Relaxed structures: GaAl7N8

One point defect at a time was put into GaAl7N8: N vacancy (site 2 of 5); Ga-on-Al antisite (site 3 of 4). The perfect cell has 64 atoms. Its lattice was held, and the atoms relaxed.

GaAl7N8 (Fmm2), relaxed in HSE06:
{"group": "Fmm2", "cell": {"a": 6.586, "b": 8.397, "c": 11.409}, "sites": [["Al", "4a", 0, 0, 0.458], ["Al", "8b", 0.25, 0.25, 0.042], ["Al", "8c", 0, 0.2486, 0.2913], ["Al", "8d", 0.2495, 0, 0.2086], ["Ga", "4a", 0, 0, 0.9581], ["N", "4a", 0, 0, 0.2908], ["N", "4a", 0, 0, 0.789], ["N", "8b", 0.25, 0.25, 0.2086], ["N", "8c", 0, 0.2437, 0.4581], ["N", "8d", 0.2474, 0, 0.5434]]}

A neutral N vacancy (site 2 of 5) in GaAl7N8 (Fmm2), 64-atom cell, spin-polarized, relaxed in HSE06:
63
Lattice="0 -8.3969 0 -6.5861 -4.1984 5.7044 -6.5861 4.1984 -5.7044" pbc="T T T"
Al -8.317 -4.198 -3.422
N -8.233 -2.13 -3.375
N -8.233 2.13 -3.375
Al -4.945 -4.198 -3.33
N -4.932 -2.104 -3.313
Al -8.24 0 -3.314
Al -4.935 0 -3.306
N -4.932 2.104 -3.313
Al -9.878 -6.285 -2.38
Al -3.281 -6.345 -2.372
Al -6.592 -6.245 -2.398
N -9.896 -4.198 -2.358
N -6.622 -4.198 -2.424
N -3.292 -4.198 -2.395
Al -6.592 -2.152 -2.398
Al -9.878 -2.112 -2.38
Al -3.281 -2.052 -2.372
N -9.863 0 -2.397
N -6.605 0 -2.424
N -3.288 0 -2.346
N -9.876 -6.363 -0.477
N -3.247 -6.385 -0.454
N -6.588 -6.231 -0.494
Al -6.601 -4.198 -0.494
Ga -3.315 -4.198 -0.493
N -6.588 -2.166 -0.494
N -9.876 -2.034 -0.477
N -3.247 -2.012 -0.454
Al -9.89 0 -0.483
Ga -6.616 0 -0.5
Ga -9.878 -4.198 -0.444
Al -3.25 0 -0.367
N -11.531 -8.397 0.485
N -8.259 -8.397 0.502
N -4.971 -8.397 0.474
Al -11.524 -6.323 0.483
Al -8.231 -6.297 0.484
Al -4.942 -6.322 0.475
Al -1.62 -6.157 0.46
N -11.529 -4.198 0.523
N -8.212 -4.198 0.514
N -4.953 -4.198 0.475
N -1.633 -4.198 0.49
Al -1.62 -2.24 0.46
Al -11.524 -2.074 0.483
Al -8.231 -2.1 0.484
Al -4.942 -2.075 0.475
Al -8.221 -8.397 2.388
Al -4.931 -8.397 2.366
N -8.227 -6.294 2.387
N -4.928 -6.295 2.369
Al -8.222 -4.198 2.402
Al -4.926 -4.198 2.375
N -8.227 -2.102 2.387
N -4.928 -2.102 2.369
Al -6.572 -10.503 3.324
N -6.572 -8.397 3.302
Al -6.572 -6.291 3.324
N -6.564 -4.198 3.312
N -6.575 -10.39 5.224
Al -6.533 -8.397 5.201
N -6.575 -6.404 5.224
Ga -6.748 -4.198 5.309

A neutral N vacancy (site 2 of 5) in GaAl7N8 (Fmm2), 64-atom cell, spin-polarized, relaxed in r2SCAN:
63
Lattice="0 -8.4065 0 -6.5905 -4.2033 5.7082 -6.5905 4.2033 -5.7082" pbc="T T T"
Al -8.319 -4.203 -3.425
N -8.238 -2.134 -3.375
N -8.238 2.134 -3.375
Al -4.947 -4.203 -3.329
N -4.936 -2.106 -3.316
Al -8.247 0 -3.318
Al -4.938 0 -3.31
N -4.936 2.106 -3.316
Al -9.886 -6.292 -2.382
Al -6.595 -6.254 -2.399
Al -3.285 -6.35 -2.374
N -9.9 -4.203 -2.362
N -6.628 -4.203 -2.426
N -3.291 -4.203 -2.394
Al -6.595 -2.152 -2.399
Al -9.886 -2.115 -2.382
Al -3.285 -2.057 -2.374
N -9.868 0 -2.395
N -6.61 0 -2.426
N -3.291 0 -2.349
N -9.881 -6.37 -0.479
N -3.25 -6.392 -0.454
N -6.594 -6.238 -0.494
Al -6.602 -4.203 -0.496
Ga -3.317 -4.203 -0.49
N -6.594 -2.168 -0.494
N -9.881 -2.036 -0.479
N -3.25 -2.014 -0.454
Al -9.898 0 -0.481
Ga -6.62 0 -0.5
Ga -9.885 -4.203 -0.446
Al -3.252 0 -0.371
N -11.54 -8.407 0.489
N -8.264 -8.407 0.502
N -4.972 -8.406 0.473
Al -11.531 -6.331 0.481
Al -8.237 -6.305 0.485
Al -4.946 -6.328 0.474
Al -1.62 -6.168 0.461
N -11.536 -4.203 0.522
N -8.215 -4.203 0.51
N -4.955 -4.203 0.479
N -1.634 -4.203 0.491
Al -1.62 -2.238 0.461
Al -11.531 -2.075 0.481
Al -8.237 -2.102 0.485
Al -4.946 -2.079 0.474
Al -8.224 -8.407 2.39
Al -4.935 -8.407 2.367
N -8.233 -6.301 2.39
N -4.932 -6.301 2.37
Al -8.229 -4.203 2.401
Al -4.929 -4.203 2.381
N -8.233 -2.105 2.39
N -4.932 -2.105 2.37
Al -6.576 -10.518 3.327
N -6.575 -8.406 3.302
Al -6.576 -6.295 3.327
N -6.571 -4.203 3.314
N -6.579 -10.4 5.228
Al -6.539 -8.407 5.203
N -6.579 -6.413 5.228
Ga -6.757 -4.203 5.316

A neutral Ga-on-Al antisite (site 3 of 4) in GaAl7N8 (Fmm2), 64-atom cell, relaxed in HSE06:
64
Lattice="0 -8.3969 0 -6.5861 -4.1984 5.7044 -6.5861 4.1984 -5.7044" pbc="T T T"
Ga -8.229 -4.198 -3.325
Al -4.935 -4.198 -3.328
N -4.939 -2.097 -3.327
N -8.232 -2.044 -3.325
Al -8.236 0 -3.325
Al -4.932 0 -3.323
N -8.232 2.044 -3.325
N -4.939 2.097 -3.327
Al -9.883 -6.326 -2.376
Al -6.581 -6.303 -2.376
Al -3.294 -6.31 -2.383
N -9.908 -4.198 -2.39
N -6.557 -4.198 -2.37
N -3.291 -4.198 -2.409
Al -9.883 -2.071 -2.376
Al -6.581 -2.093 -2.376
Al -3.294 -2.087 -2.383
N -9.892 0 -2.381
N -6.576 0 -2.4
N -3.29 0 -2.39
N -9.879 -6.352 -0.473
N -3.295 -6.348 -0.481
N -6.587 -6.247 -0.473
Ga -9.88 -4.198 -0.468
Al -6.585 -4.198 -0.472
Ga -3.297 -4.198 -0.482
N -6.587 -2.15 -0.473
N -9.879 -2.045 -0.473
N -3.295 -2.049 -0.481
Al -9.879 0 -0.475
Ga -6.585 0 -0.472
Al -3.301 0 -0.487
N -11.509 -8.397 0.496
N -8.25 -8.397 0.498
N -4.921 -8.397 0.499
N -1.664 -8.397 0.46
Al -11.527 -6.296 0.48
Al -8.233 -6.3 0.482
Al -4.938 -6.296 0.48
Al -1.646 -6.28 0.473
N -11.543 -4.198 0.499
N -8.216 -4.198 0.496
N -4.956 -4.198 0.496
N -1.63 -4.198 0.482
Al -11.527 -2.101 0.48
Al -8.233 -2.097 0.482
Al -4.938 -2.101 0.48
Al -1.646 -2.117 0.473
Al -8.229 -8.397 2.38
Al -4.952 -8.397 2.379
N -8.233 -6.297 2.381
N -4.939 -6.296 2.378
Al -8.236 -4.198 2.379
Al -4.94 -4.198 2.379
N -8.233 -2.1 2.381
N -4.939 -2.101 2.378
Al -6.585 -10.485 3.32
N -6.59 -8.397 3.317
Al -6.585 -6.309 3.32
N -6.588 -4.198 3.295
N -6.583 -10.441 5.222
Al -6.582 -8.397 5.221
N -6.583 -6.353 5.222
Ga -6.579 -4.198 5.221

A neutral Ga-on-Al antisite (site 3 of 4) in GaAl7N8 (Fmm2), 64-atom cell, relaxed in r2SCAN:
64
Lattice="0 -8.4065 0 -6.5905 -4.2033 5.7082 -6.5905 4.2033 -5.7082" pbc="T T T"
Ga -8.233 -4.203 -3.325
Al -4.941 -4.203 -3.329
N -4.941 -2.1 -3.328
N -8.239 -2.045 -3.327
Al -8.242 0 -3.327
Al -4.936 0 -3.327
N -8.239 2.045 -3.327
N -4.941 2.1 -3.328
Al -9.89 -6.332 -2.379
Al -6.586 -6.31 -2.38
Al -3.295 -6.315 -2.384
N -9.914 -4.203 -2.389
N -6.56 -4.203 -2.368
N -3.294 -4.203 -2.413
Al -9.89 -2.075 -2.379
Al -6.586 -2.096 -2.38
Al -3.295 -2.091 -2.384
N -9.896 0 -2.38
N -6.58 0 -2.401
N -3.295 0 -2.39
N -9.884 -6.36 -0.476
N -3.299 -6.356 -0.481
N -6.592 -6.254 -0.476
Ga -9.885 -4.203 -0.468
Al -6.59 -4.203 -0.472
Ga -3.3 -4.203 -0.483
N -6.592 -2.153 -0.476
N -3.299 -2.05 -0.481
N -9.884 -2.046 -0.476
Al -9.887 0 -0.475
Ga -6.59 0 -0.472
Al -3.301 0 -0.487
N -11.517 -8.407 0.497
N -8.257 -8.406 0.498
N -4.921 -8.406 0.497
N -1.664 -8.407 0.462
Al -11.533 -6.303 0.48
Al -8.238 -6.307 0.482
Al -4.943 -6.303 0.48
Al -1.648 -6.288 0.473
N -11.553 -4.203 0.496
N -8.219 -4.203 0.498
N -4.961 -4.203 0.497
N -1.63 -4.203 0.481
Al -11.533 -2.104 0.48
Al -8.238 -2.099 0.482
Al -4.943 -2.103 0.48
Al -1.648 -2.118 0.473
Al -8.234 -8.407 2.382
Al -4.953 -8.407 2.378
N -8.238 -6.304 2.382
N -4.945 -6.303 2.38
Al -8.242 -4.203 2.383
Al -4.942 -4.203 2.381
N -8.238 -2.102 2.382
N -4.945 -2.103 2.38
Al -6.591 -10.498 3.325
N -6.591 -8.407 3.316
Al -6.591 -6.315 3.325
N -6.591 -4.203 3.297
N -6.587 -10.453 5.227
Al -6.588 -8.407 5.222
N -6.587 -6.36 5.227
Ga -6.583 -4.203 5.225
